Na2MgH4 (I4/mmm)

Na2MgH4 was modelled from Cs2MgH4 (I4/mmm) by replacing Cs by Na.

Method
Our DFT code relaxed the cell in PBEsol, with our DFT code's soft PAW datasets, plane waves to 420 eV, Gaussian smearing of 0.1 eV. A copy was also relaxed with the hybrid HSE06 (our DFT code) and the machine-learned potential MACE-MPA-0.

Computing times, on virtual CPUs of a shared Intel Xeon server
Method | k-points | One run
PBEsol (our DFT code) | 7×7×7 | 14 s on 1 CPU
r2SCAN (GPAW) | 7×7×7 | not given
TASK (VASP) | 7×7×7 | not given
r2SCAN0 (our DFT code) | 4×4×4 | 33 s on 1 CPU
HSE06 (our DFT code) | 7×7×7 | 33 s on 2 CPUs
RPA@r2SCAN (VASP) | n/a | not given
MACE-MPA-0 | n/a | under 1 s on 1 CPU
One run is the wall time to compute the 7-atom cell from scratch, at fixed geometry with those k-points, plus any analysis of its bands, orbitals and charges, which differs between methods. Semilocal runs correct the energies, forces and stresses of r2SCAN0 (our DFT code) for a coarse k-mesh, and a single run's time leaves them out. The RPA's time for a cell covers about twenty starts of its program, on the primitive cell and several k-meshes, which count as one run.

A machine-learned potential finds that this structure, once disturbed, distorts and gains at least 7 meV per atom.

Structure
{"space_group": "I4/mmm (No. 139)", "abc_angstrom": [3.779, 3.779, 12.037], "angles": [90, 90, 90], "sites": [["H", "4c", 0, 0.5, 0], ["H", "4e", 0, 0, 0.1647], ["Mg", "2a", 0, 0, 0], ["Na", "4e", 0, 0, 0.351]]}

Properties
Property | Method and value
Band gap (eV) | PBEsol gives 3.27, HSE06 gives 4.52
Formation energy (eV/atom) | PBEsol gives −0.212, HSE06 gives −0.226, MACE-MPA-0 gives −0.256
Volume per atom (Å³) | PBEsol gives 12.28, HSE06 gives 12.32, MACE-MPA-0 gives 12.46
Bulk modulus (GPa) | PBEsol gives 31, HSE06 gives 32, MACE-MPA-0 gives 39
Shear modulus (GPa) | PBEsol gives 23, HSE06 gives 24, MACE-MPA-0 gives 24

In PBEsol the gap is indirect; the valence edge is mainly H s; the conduction edge is mainly Na s. TASK in the program VASP disagrees on the band gap, giving 5.88 eV. The cohesive energies that follow leave out zero-point motion and spin-orbit coupling. Auxiliary-field quantum Monte Carlo (AFQMC, in our DFT code with VASP) gives a cohesive energy of 2.18 ± 0.05 eV/atom at the PBEsol geometry, while PBEsol gives 2.11, r2SCAN gives 2.15, Hartree-Fock gives 1.58 and the RPA on Hartree-Fock's orbitals gives 2.04.

Stability
At 0 K, PBEsol finds no imaginary vibration at the zone centre, though MACE-MPA-0 finds it unstable, with imaginary vibration in a supercell of 56 atoms (down to 432i cm⁻¹). The RPA's numerical error is about 5 meV per atom in a crystal with a clear gap and 15 in one without, or at times three times that, so it doesn't resolve smaller differences. In RPA@r2SCAN (VASP), at the PBEsol geometry and so with some strain energy, this crystal's formation energy from the elements is −0.308 eV/atom.